Relaxed structures: Y2Sc3N5

Films of Y2Sc3N5 with (100) faces were cut to different thicknesses. Each has the bulk's composition, and bare surfaces. Indices refer to the conventional cell of the ordered crystal (C2/m). On the cubic axes of the simpler crystal in which Sc and Y aren't told apart, (100) is of the type {211}. The in-plane lattice was held at the bulk's, and all atoms relaxed.

The (100) surface of Y2Sc3N5 (C2/m), 4.7 Å film, relaxed in PBEsol (Quantum ESPRESSO):
10
Lattice="8.0223 0 0 0 3.2683 0 0 0 16.7789" pbc="T T F"
Y 0.085 0 6.711
N 4.083 0 6.873
Sc 5.104 1.634 7.376
N 1.23 1.634 7.476
Sc 2.666 0 8.389
N 6.677 0 8.389
N 4.102 1.634 9.302
Sc 0.227 1.634 9.403
N 1.248 0 9.906
Y 5.246 0 10.068

The (100) surface of Y2Sc3N5 (C2/m), 9.5 Å film, relaxed in PBEsol (Quantum ESPRESSO):
20
Lattice="8.0223 0 0 0 3.2683 0 0 0 21.519" pbc="T T F"
Y 0.118 0 6.656
N 4.204 0 6.885
N 1.223 1.634 7.487
Sc 5.187 1.634 7.525
Sc 2.775 0 8.269
N 6.82 0 8.352
N 3.942 1.634 9.275
Sc 0.006 1.634 9.382
N 1.246 0 10.308
Y 5.376 0 10.318
Y 2.621 1.634 11.201
N 6.751 1.634 11.211
Sc 7.99 0 12.137
N 4.055 0 12.244
N 1.177 1.634 13.167
Sc 5.221 1.634 13.25
Sc 2.81 0 13.994
N 6.774 0 14.032
N 3.792 1.634 14.634
Y 7.879 1.634 14.863

The (100) surface of Y2Sc3N5 (C2/m), 14.2 Å film, relaxed in PBEsol (Quantum ESPRESSO):
30
Lattice="8.0223 0 0 0 3.2683 0 0 0 26.2592" pbc="T T F"
Y 0.113 0 6.668
N 4.19 0 6.881
N 1.218 1.634 7.499
Sc 5.181 1.634 7.508
Sc 2.769 0 8.271
N 6.805 0 8.357
N 3.954 1.634 9.27
Sc 0.016 1.634 9.405
N 1.221 0 10.301
Y 5.372 0 10.291
Y 2.624 1.634 11.214
N 6.725 1.634 11.27
Sc 7.998 0 12.198
N 4.036 0 12.262
N 1.32 1.634 13.13
Sc 5.331 1.634 13.13
N 6.626 0 13.997
Sc 2.664 0 14.061
Y 0.016 1.634 15.046
N 3.938 1.634 14.989
N 1.419 0 15.958
Y 5.291 0 15.968
Sc 2.624 1.634 16.854
N 6.708 1.634 16.989
N 3.857 0 17.902
Sc 7.893 0 17.988
N 1.422 1.634 18.76
Sc 5.481 1.634 18.751
N 6.473 0 19.379
Y 2.527 0 19.591

The (100) surface of Y2Sc3N5 (C2/m), 19.0 Å film, relaxed in PBEsol (Quantum ESPRESSO):
40
Lattice="8.0223 0 0 0 3.2683 0 0 0 30.9993" pbc="T T F"
Y 0.115 0 6.667
N 4.192 0 6.882
N 1.218 1.634 7.499
Sc 5.182 1.634 7.509
Sc 2.77 0 8.273
N 6.808 0 8.358
N 3.953 1.634 9.269
Sc 0.016 1.634 9.403
N 1.225 0 10.303
Y 5.374 0 10.291
Y 2.626 1.634 11.216
N 6.722 1.634 11.263
Sc 8.004 0 12.193
N 4.041 0 12.266
N 1.313 1.634 13.13
Sc 5.325 1.634 13.129
N 6.644 0 13.992
Sc 2.682 0 14.077
Y 0.01 1.634 15.021
N 3.913 1.634 14.968
N 1.392 0 16.031
Y 5.296 0 15.979
Sc 2.623 1.634 16.922
N 6.683 1.634 17.007
N 3.993 0 17.869
Sc 8.003 0 17.87
N 1.264 1.634 18.733
Sc 5.324 1.634 18.806
N 6.605 0 19.736
Y 2.68 0 19.783
N 4.08 1.634 20.696
Y 7.954 1.634 20.708
Sc 5.289 0 21.596
N 1.353 0 21.73
N 6.52 1.634 22.642
Sc 2.535 1.634 22.726
Sc 0.123 0 23.491
N 4.087 0 23.5
N 1.114 1.634 24.118
Y 5.19 1.634 24.332
